Crystal record: Li2BiNbS6 (R3)

Li2BiNbS6 was modelled from Li2TaNbS6 (R3; itself made from LiTaO3 by substitution) by replacing Ta by Bi.

GPAW relaxed the cell in PBE, with GPAW's PBE PAW data sets, plane waves to 550 eV, Gaussian smearing of 0.1 eV. That geometry also served for LAK (VASP). A copy was also relaxed with the machine-learned potential SevenNet-l3i5.

Computing times, on virtual CPUs of a shared server
Method | k-points | One run
PBE (GPAW) | 6×6×6 | 3.2 min on 4 CPUs
LAK (VASP) | 6×6×6 | not given
SevenNet-l3i5 | n/a | under 1 s on 1 CPU
One run is the wall time to compute the 10-atom cell from scratch, at fixed geometry with those k-points, plus any analysis of its bands, orbitals and charges, which differs between methods.

A machine-learned potential finds that this structure, once disturbed, distorts and gains at least 120 meV per atom. The density of states is a broadened average over interpolated bands, and can be 20% or more from the value at the Fermi level itself. The formation energy's elemental references include the S8 molecule.

Method | Formation energy (eV/atom) | Volume per atom (Å³) | Density of states at E_F (states/eV per atom)
PBE | −0.604 | 21.15 | 0.62
SevenNet-l3i5 | −0.608 | 20.88 | n/a
LAK | n/a | n/a | 0.54

It has no band gap in PBE, and the states at the Fermi level are mainly S p.

At 0 K, SevenNet-l3i5 finds almost no stiffness against one strain.

The crystal is trigonal (R3). Its primitive cell in POSCAR format:
Li2BiNbS6
1.0
3.2012 1.8482 5.9588
-3.2012 1.8482 5.9588
0 -3.6965 5.9588
Li S Nb Bi
2 6 1 1
Direct
0.2965 0.2965 0.2965
0.8029 0.8029 0.8029
0.879 0.57 0.2252
0.424 0.6698 0.0989
0.6698 0.0989 0.424
0.0989 0.424 0.6698
0.2252 0.879 0.57
0.57 0.2252 0.879
0.5026 0.5026 0.5026
0.0077 0.0077 0.0077